Relaxed structures: WMo3Se2Te6

In WMo3Se2Te6, every Mo atom was replaced by Hf or Ta. Each began in the structure of WMo3Se2Te6, and the atoms and the lattice relaxed within its symmetry.

WMo3Se2Te6 (P3m1), relaxed in rev-vdW-DF2 (Quantum ESPRESSO):
{"group": "P3m1", "cell": {"a": 3.485, "c": 27.709}, "sites": [["Mo", "1a", 0, 0, 0.1217], ["Mo", "1b", "1/3", "2/3", 0.3781], ["Mo", "1b", "1/3", "2/3", 0.8644], ["Se", "1a", 0, 0, 0.8068], ["Se", "1b", "1/3", "2/3", 0.6937], ["Te", "1a", 0, 0, 0.3117], ["Te", "1a", 0, 0, 0.4446], ["Te", "1a", 0, 0, 0.9314], ["Te", "1b", "1/3", "2/3", 0.0552], ["Te", "1b", "1/3", "2/3", 0.1882], ["Te", "1b", "1/3", "2/3", 0.5685], ["W", "1a", 0, 0, 0.6357]]}

WHf3Se2Te6 (P3m1), relaxed in rev-vdW-DF2 (Quantum ESPRESSO):
{"group": "P3m1", "cell": {"a": 3.725, "c": 27.535}, "sites": [["Hf", "1a", 0, 0, 0.1216], ["Hf", "1b", "1/3", "2/3", 0.3812], ["Hf", "1b", "1/3", "2/3", 0.8596], ["Se", "1a", 0, 0, 0.8021], ["Se", "1b", "1/3", "2/3", 0.6913], ["Te", "1a", 0, 0, 0.3126], ["Te", "1a", 0, 0, 0.4503], ["Te", "1a", 0, 0, 0.9303], ["Te", "1b", "1/3", "2/3", 0.0527], ["Te", "1b", "1/3", "2/3", 0.1906], ["Te", "1b", "1/3", "2/3", 0.5715], ["W", "1a", 0, 0, 0.6363]]}

WTa3Se2Te6 (P3m1), relaxed in rev-vdW-DF2 (Quantum ESPRESSO):
{"group": "P3m1", "cell": {"a": 3.582, "c": 27.557}, "sites": [["Se", "1a", 0, 0, 0.8055], ["Se", "1b", "1/3", "2/3", 0.6922], ["Ta", "1a", 0, 0, 0.122], ["Ta", "1b", "1/3", "2/3", 0.3787], ["Ta", "1b", "1/3", "2/3", 0.8632], ["Te", "1a", 0, 0, 0.3109], ["Te", "1a", 0, 0, 0.4468], ["Te", "1a", 0, 0, 0.9323], ["Te", "1b", "1/3", "2/3", 0.054], ["Te", "1b", "1/3", "2/3", 0.1901], ["Te", "1b", "1/3", "2/3", 0.569], ["W", "1a", 0, 0, 0.6353]]}

WHf3Se2Te6 (P3m1), held on the lattice of WMo3Se2Te6, relaxed in rev-vdW-DF2 (Quantum ESPRESSO):
{"group": "P3m1", "cell": {"a": 3.486, "c": 27.724}, "sites": [["Hf", "1a", 0, 0, 0.1218], ["Hf", "1b", "1/3", "2/3", 0.3813], ["Hf", "1b", "1/3", "2/3", 0.8593], ["Se", "1a", 0, 0, 0.7994], ["Se", "1b", "1/3", "2/3", 0.6934], ["Te", "1a", 0, 0, 0.3083], ["Te", "1a", 0, 0, 0.4536], ["Te", "1a", 0, 0, 0.9342], ["Te", "1b", "1/3", "2/3", 0.049], ["Te", "1b", "1/3", "2/3", 0.1949], ["Te", "1b", "1/3", "2/3", 0.5689], ["W", "1a", 0, 0, 0.6359]]}
